Relaxed structures: TaNb3W2C3

One point defect at a time was put into TaNb3W2C3: Nb-on-Ta antisite; W vacancy (site 2 of 2). The perfect cell has 36 atoms. Its lattice was held, and the atoms relaxed.

TaNb3W2C3 (P3m1), relaxed in PBEsol:
{"group": "P3m1", "cell": {"a": 3.086, "c": 14.45}, "sites": [["C", "1a", 0, 0, 0.3395], ["C", "1a", 0, 0, 0.6686], ["C", "1a", 0, 0, 0.9959], ["Nb", "1b", "1/3", "2/3", 0.254], ["Nb", "1b", "1/3", "2/3", 0.5825], ["Nb", "1c", "2/3", "1/3", 0.0821], ["Ta", "1b", "1/3", "2/3", 0.9106], ["W", "1c", "2/3", "1/3", 0.419], ["W", "1c", "2/3", "1/3", 0.7478]]}

A neutral Nb-on-Ta antisite in TaNb3W2C3 (P3m1), 36-atom cell, relaxed in r2SCAN:
{"group": "P3m1", "cell": {"a": 6.207, "c": 14.521}, "sites": [["C", "1b", "1/3", "2/3", 0.0049], ["C", "1b", "1/3", "2/3", 0.3312], ["C", "1b", "1/3", "2/3", 0.66], ["C", "3d", 0.3334, 0.1667, 0.6601], ["C", "3d", 0.3336, 0.1668, 0.3312], ["C", "3d", 0.335, 0.1675, 0.0043], ["Nb", "1a", 0, 0, 0.0897], ["Nb", "1a", 0, 0, 0.4178], ["Nb", "1a", 0, 0, 0.7461], ["Nb", "1c", "2/3", "1/3", 0.9173], ["Nb", "3d", 0, 0.5, 0.7461], ["Nb", "3d", 0.1665, 0.3331, 0.9179], ["Nb", "3d", 0.5, 0.0001, 0.4179], ["Ta", "3d", 0.5001, 0.0002, 0.0899], ["W", "1c", "2/3", "1/3", 0.2518], ["W", "1c", "2/3", "1/3", 0.5807], ["W", "3d", 0.1666, 0.3332, 0.5806], ["W", "3d", 0.1668, 0.3336, 0.2522]]}

A neutral Nb-on-Ta antisite in TaNb3W2C3 (P3m1), 36-atom cell, relaxed in PBEsol:
{"group": "P3m1", "cell": {"a": 6.172, "c": 14.45}, "sites": [["C", "1b", "1/3", "2/3", 0.0042], ["C", "1b", "1/3", "2/3", 0.3315], ["C", "1b", "1/3", "2/3", 0.6605], ["C", "3d", 0.3334, 0.1667, 0.6605], ["C", "3d", 0.3336, 0.1668, 0.3315], ["C", "3d", 0.3346, 0.1673, 0.0037], ["Nb", "1a", 0, 0, 0.089], ["Nb", "1a", 0, 0, 0.4176], ["Nb", "1a", 0, 0, 0.746], ["Nb", "1c", "2/3", "1/3", 0.9174], ["Nb", "3d", 0, 0.5, 0.746], ["Nb", "3d", 0.1666, 0.3331, 0.918], ["Nb", "3d", 0.5, 0, 0.4177], ["Ta", "3d", 0.5001, 0.0001, 0.0894], ["W", "1c", "2/3", "1/3", 0.2521], ["W", "1c", "2/3", "1/3", 0.5811], ["W", "3d", 0.1666, 0.3333, 0.581], ["W", "3d", 0.1668, 0.3335, 0.2525]]}

A neutral W vacancy (site 2 of 2) in TaNb3W2C3 (P3m1), 36-atom cell, relaxed in r2SCAN:
{"group": "P3m1", "cell": {"a": 6.207, "c": 14.521}, "sites": [["C", "1c", "2/3", "1/3", 0.0049], ["C", "1c", "2/3", "1/3", 0.3341], ["C", "1c", "2/3", "1/3", 0.6579], ["C", "3d", 0.1664, 0.3327, 0.0046], ["C", "3d", 0.1675, 0.3351, 0.3306], ["C", "3d", 0.1711, 0.3422, 0.6587], ["Nb", "1a", 0, 0, 0.9177], ["Nb", "1b", "1/3", "2/3", 0.4202], ["Nb", "1b", "1/3", "2/3", 0.7538], ["Nb", "3d", 0.3276, 0.1638, 0.7425], ["Nb", "3d", 0.3288, 0.1644, 0.4169], ["Nb", "3d", 0.5005, 0.0009, 0.9174], ["Ta", "1b", "1/3", "2/3", 0.0901], ["Ta", "3d", 0.333, 0.1665, 0.0901], ["W", "1a", 0, 0, 0.251], ["W", "3d", 0.0003, 0.5001, 0.253], ["W", "3d", 0.0065, 0.5033, 0.5825]]}

A neutral W vacancy (site 2 of 2) in TaNb3W2C3 (P3m1), 36-atom cell, relaxed in PBEsol:
{"group": "P3m1", "cell": {"a": 6.172, "c": 14.45}, "sites": [["C", "1c", "2/3", "1/3", 0.0041], ["C", "1c", "2/3", "1/3", 0.3345], ["C", "1c", "2/3", "1/3", 0.6585], ["C", "3d", 0.1664, 0.3328, 0.0039], ["C", "3d", 0.1673, 0.3346, 0.3313], ["C", "3d", 0.17, 0.3401, 0.6586], ["Nb", "1a", 0, 0, 0.9179], ["Nb", "1b", "1/3", "2/3", 0.4197], ["Nb", "1b", "1/3", "2/3", 0.753], ["Nb", "3d", 0.3276, 0.1638, 0.7427], ["Nb", "3d", 0.3298, 0.1649, 0.4172], ["Nb", "3d", 0.5004, 0.0009, 0.9173], ["Ta", "1b", "1/3", "2/3", 0.0895], ["Ta", "3d", 0.3331, 0.1666, 0.0897], ["W", "1a", 0, 0, 0.2517], ["W", "3d", 0.0062, 0.5031, 0.5827], ["W", "3d", 0.5, 0, 0.2533]]}
